Trigonal PtSn2S3Se3 from first principles

PtSn2S3Se3 was derived from HfZr2S3Se3 (P3m1; itself made from ZrS2 by substitution) by replacing Hf by Pt, then replacing Zr by Sn.

Structure relaxed by r2SCAN+rVV10 in our DFT code. Also run on that structure: the hybrid HSE06 (VASP). Relaxed separately: rVV10 (our DFT code).

Computing times, on virtual CPUs of a shared AMD EPYC server
Method | k-points | One run
r2SCAN+rVV10 (our DFT code) | 10×10×2 | 80 s on 1 CPU
rVV10 (our DFT code) | 10×10×2 | 54 s on 1 CPU
r2SCAN (VASP) | 10×10×2 | not given
SCAN+rVV10 (VASP) | 10×10×2 | not given
DD-r2SCANH (VASP) | 5×5×1 | not given
HSE06 (VASP) | 10×10×2 | not given
One run is the wall time to compute the 9-atom cell from scratch, at fixed geometry with those k-points, plus any analysis of its bands, orbitals and charges, which differs between methods. HSE06 (VASP) takes its exact exchange from every second k-point along each axis. One run of DD-r2SCANH (VASP) leaves out the run for its permittivity.

Spin-orbit coupling is left out of the properties listed below, though the crystal holds Pt. The formation energy's elemental references include the S8 molecule.

Property | Method and value
Band gap (eV) | r2SCAN+rVV10 gives 0.43, HSE06 gives 0.89, rVV10 gives 0.00
Formation energy (eV/atom) | r2SCAN+rVV10 gives −0.486, rVV10 gives −0.384
Volume per atom (Å³) | r2SCAN+rVV10 gives 23.01, rVV10 gives 23.48
Bulk modulus (GPa) | rVV10 gives 41
Harmonic-mean electron mass (m_e) | r2SCAN+rVV10 gives 0.411
Harmonic-mean hole mass (m_e) | r2SCAN+rVV10 gives 1.22

In r2SCAN+rVV10 the valence edge is mainly S p and Se p; the conduction edge is mainly Sn s, S p and Se p. Local-orbital LDA in the program SIESTA disagrees on the volume per atom, giving 21.29 Å³.

At 0 K, r2SCAN+rVV10 finds no imaginary vibration at the zone centre.

The crystal is trigonal (P3m1). Its primitive cell in fractional coordinates:
a, b, c = 3.705, 3.705, 17.427 Å; α, β, γ = 90°, 90°, 120°
S 0.6667 0.3333 0.5933
S 0.3333 0.6667 0.4354
S 0.6667 0.3333 0.9016
Se 0.6667 0.3333 0.2595
Se 0.3333 0.6667 0.0778
Se 0.3333 0.6667 0.7344
Sn 0 0 0.9855
Sn 0 0 0.3521
Pt 0 0 0.6605